Relaxed structures: Tl3TaS4

In Tl3TaS4, every S atom was replaced by Se or Te. Each began in the structure of Tl3TaS4, and the atoms and the lattice relaxed within its symmetry.

Tl3TaS4 (I-43m), relaxed in PBEsol (Quantum ESPRESSO):
{"group": "I-43m", "cell": {"a": 7.594}, "sites": [["S", "8c", 0.1729, 0.1729, 0.8271], ["Ta", "2a", 0, 0, 0], ["Tl", "6b", 0, 0, 0.5]]}

Tl3TaS4 (I-43m), relaxed in WC (GPAW):
{"group": "I-43m", "cell": {"a": 7.579}, "sites": [["S", "8c", 0.1733, 0.1733, 0.8267], ["Ta", "2a", 0, 0, 0], ["Tl", "6b", 0, 0, 0.5]]}

Tl3TaS4 (I-43m), relaxed in SOGGA11 (VASP):
{"group": "I-43m", "cell": {"a": 8.709}, "sites": [["S", "8c", 0.1528, 0.1528, 0.8472], ["Ta", "2a", 0, 0, 0], ["Tl", "6b", 0, 0, 0.5]]}

Tl3TaS4 (I-43m), relaxed in HSE06 (VASP):
{"group": "I-43m", "cell": {"a": 7.801}, "sites": [["S", "8c", 0.1681, 0.1681, 0.8319], ["Ta", "2a", 0, 0, 0], ["Tl", "6b", 0, 0, 0.5]]}

Tl3TaS4 (I-43m), relaxed in LDA (SIESTA):
{"group": "I-43m", "cell": {"a": 7.487}, "sites": [["S", "8c", 0.1745, 0.1745, 0.8255], ["Ta", "2a", 0, 0, 0], ["Tl", "6b", 0, 0, 0.5]]}

Tl3TaSe4 (I-43m), relaxed in WC (GPAW):
{"group": "I-43m", "cell": {"a": 7.793}, "sites": [["Se", "8c", 0.1777, 0.1777, 0.8223], ["Ta", "2a", 0, 0, 0], ["Tl", "6b", 0, 0, 0.5]]}

Tl3TaSe4 (I-43m), relaxed in SOGGA11 (VASP):
{"group": "I-43m", "cell": {"a": 8.989}, "sites": [["Se", "8c", 0.156, 0.156, 0.844], ["Ta", "2a", 0, 0, 0], ["Tl", "6b", 0, 0, 0.5]]}

Tl3TaSe4 (I-43m), relaxed in HSE06 (VASP):
{"group": "I-43m", "cell": {"a": 8.026}, "sites": [["Se", "8c", 0.1722, 0.1722, 0.8278], ["Ta", "2a", 0, 0, 0], ["Tl", "6b", 0, 0, 0.5]]}

Tl3TaSe4 (I-43m), relaxed in LDA (SIESTA):
{"group": "I-43m", "cell": {"a": 7.71}, "sites": [["Se", "8c", 0.1789, 0.1789, 0.8211], ["Ta", "2a", 0, 0, 0], ["Tl", "6b", 0, 0, 0.5]]}

Tl3TaTe4 (I-43m), relaxed in WC (GPAW):
{"group": "I-43m", "cell": {"a": 8.167}, "sites": [["Ta", "2a", 0, 0, 0], ["Te", "8c", 0.1839, 0.1839, 0.8161], ["Tl", "6b", 0, 0, 0.5]]}

Tl3TaTe4 (I-43m), relaxed in SOGGA11 (VASP):
{"group": "I-43m", "cell": {"a": 9.51}, "sites": [["Ta", "2a", 0, 0, 0], ["Te", "8c", 0.1599, 0.1599, 0.8401], ["Tl", "6b", 0, 0, 0.5]]}

Tl3TaTe4 (I-43m), relaxed in r2SCAN (VASP):
{"group": "I-43m", "cell": {"a": 8.406}, "sites": [["Ta", "2a", 0, 0, 0], ["Te", "8c", 0.1794, 0.1794, 0.8206], ["Tl", "6b", 0, 0, 0.5]]}

Tl3TaTe4 (I-43m), relaxed in HSE06 (VASP):
{"group": "I-43m", "cell": {"a": 8.43}, "sites": [["Ta", "2a", 0, 0, 0], ["Te", "8c", 0.178, 0.178, 0.822], ["Tl", "6b", 0, 0, 0.5]]}

Tl3TaTe4 (I-43m), relaxed in LDA (SIESTA):
{"group": "I-43m", "cell": {"a": 8.088}, "sites": [["Ta", "2a", 0, 0, 0], ["Te", "8c", 0.185, 0.185, 0.815], ["Tl", "6b", 0, 0, 0.5]]}

Tl3TaSe4 (I-43m), held on the lattice of Tl3TaS4, relaxed in PBEsol (Quantum ESPRESSO):
{"group": "I-43m", "cell": {"a": 7.594}, "sites": [["Se", "8c", 0.1817, 0.1817, 0.8183], ["Ta", "2a", 0, 0, 0], ["Tl", "6b", 0, 0, 0.5]]}

Tl3TaSe4 (I-43m), held on the lattice of Tl3TaS4, relaxed in WC (GPAW):
{"group": "I-43m", "cell": {"a": 7.579}, "sites": [["Se", "8c", 0.1823, 0.1823, 0.8177], ["Ta", "2a", 0, 0, 0], ["Tl", "6b", 0, 0, 0.5]]}

Tl3TaSe4 (I-43m), held on the lattice of Tl3TaS4, relaxed in SOGGA11 (VASP):
{"group": "I-43m", "cell": {"a": 8.714}, "sites": [["Se", "8c", 0.1604, 0.1604, 0.8396], ["Ta", "2a", 0, 0, 0], ["Tl", "6b", 0, 0, 0.5]]}

Tl3TaSe4 (I-43m), held on the lattice of Tl3TaS4, relaxed in HSE06 (VASP):
{"group": "I-43m", "cell": {"a": 7.801}, "sites": [["Se", "8c", 0.1766, 0.1766, 0.8234], ["Ta", "2a", 0, 0, 0], ["Tl", "6b", 0, 0, 0.5]]}

Tl3TaSe4 (I-43m), held on the lattice of Tl3TaS4, relaxed in LDA (SIESTA):
{"group": "I-43m", "cell": {"a": 7.487}, "sites": [["Se", "8c", 0.1837, 0.1837, 0.8163], ["Ta", "2a", 0, 0, 0], ["Tl", "6b", 0, 0, 0.5]]}
